Relaxed structures: Hf2TiS4Se2

In Hf2TiS4Se2, a fraction x of the Hf atoms was replaced by Zr. Every composition used one cell of 9 atoms with 2 of these sites, and the atoms and the lattice relaxed.

HfZrTiS4Se2 (Cm), relaxed in rev-vdW-DF2 (VASP):
{"group": "Cm", "cell": {"a": 18.672, "b": 3.601, "c": 5.906, "beta": 90.16}, "sites": [["Hf", "2a", 0.3292, 0, 0.0083], ["S", "2a", 0.1171, 0, 0.2407], ["S", "2a", 0.218, 0, 0.7679], ["S", "2a", 0.274, 0.5, 0.2491], ["S", "2a", 0.443, 0, 0.2523], ["Se", "2a", 0.0614, 0.5, 0.7321], ["Se", "2a", 0.3875, 0.5, 0.7306], ["Ti", "2a", 0.1677, 0.5, 0.0043], ["Zr", "2a", 0.0021, 0, 0.0147]]}

HfZrTiS4Se2 (Cm), relaxed in r2SCAN+D3(BJ) (VASP):
{"group": "Cm", "cell": {"a": 18.738, "b": 3.613, "c": 5.935, "beta": 90.17}, "sites": [["Hf", "2a", 0.1706, 0.5, 0.9927], ["S", "2a", 0.0572, 0.5, 0.7525], ["S", "2a", 0.2259, 0, 0.7561], ["S", "2a", 0.2819, 0.5, 0.2277], ["S", "2a", 0.383, 0.5, 0.7633], ["Se", "2a", 0.1129, 0, 0.264], ["Se", "2a", 0.4386, 0, 0.2622], ["Ti", "2a", 0.3321, 0, 0.9956], ["Zr", "2a", 0.4979, 0.5, 0.9859]]}

Zr2TiS4Se2 (Cm), relaxed in HSE06+D3 (VASP):
{"group": "Cm", "cell": {"a": 18.764, "b": 3.614, "c": 6.079, "beta": 90.3}, "sites": [["S", "2a", 0.1174, 0, 0.2302], ["S", "2a", 0.2164, 0, 0.7785], ["S", "2a", 0.2727, 0.5, 0.2383], ["S", "2a", 0.4441, 0, 0.2424], ["Se", "2a", 0.0612, 0.5, 0.7459], ["Se", "2a", 0.3883, 0.5, 0.7397], ["Ti", "2a", 0.1677, 0.5, 0.0047], ["Zr", "2a", 0.0026, 0, 0.0145], ["Zr", "2a", 0.3297, 0, 0.0058]]}

Zr2TiS4Se2 (Cm), relaxed in rev-vdW-DF2 (VASP):
{"group": "Cm", "cell": {"a": 18.742, "b": 3.612, "c": 5.899, "beta": 90.19}, "sites": [["S", "2a", 0.0557, 0.5, 0.7471], ["S", "2a", 0.2274, 0, 0.7487], ["S", "2a", 0.283, 0.5, 0.2329], ["S", "2a", 0.3829, 0.5, 0.7597], ["Se", "2a", 0.1117, 0, 0.2712], ["Se", "2a", 0.4387, 0, 0.2681], ["Ti", "2a", 0.3323, 0, 0.9956], ["Zr", "2a", 0.1707, 0.5, 0.9912], ["Zr", "2a", 0.4975, 0.5, 0.9856]]}

Zr2TiS4Se2 (Cm), relaxed in r2SCAN+D3(BJ) (VASP):
{"group": "Cm", "cell": {"a": 18.826, "b": 3.628, "c": 5.923, "beta": 90.19}, "sites": [["S", "2a", 0.117, 0, 0.2361], ["S", "2a", 0.217, 0, 0.7712], ["S", "2a", 0.2725, 0.5, 0.2466], ["S", "2a", 0.4443, 0, 0.2484], ["Se", "2a", 0.0613, 0.5, 0.7375], ["Se", "2a", 0.3881, 0.5, 0.734], ["Ti", "2a", 0.1677, 0.5, 0.004], ["Zr", "2a", 0.0025, 0, 0.0141], ["Zr", "2a", 0.3295, 0, 0.0081]]}
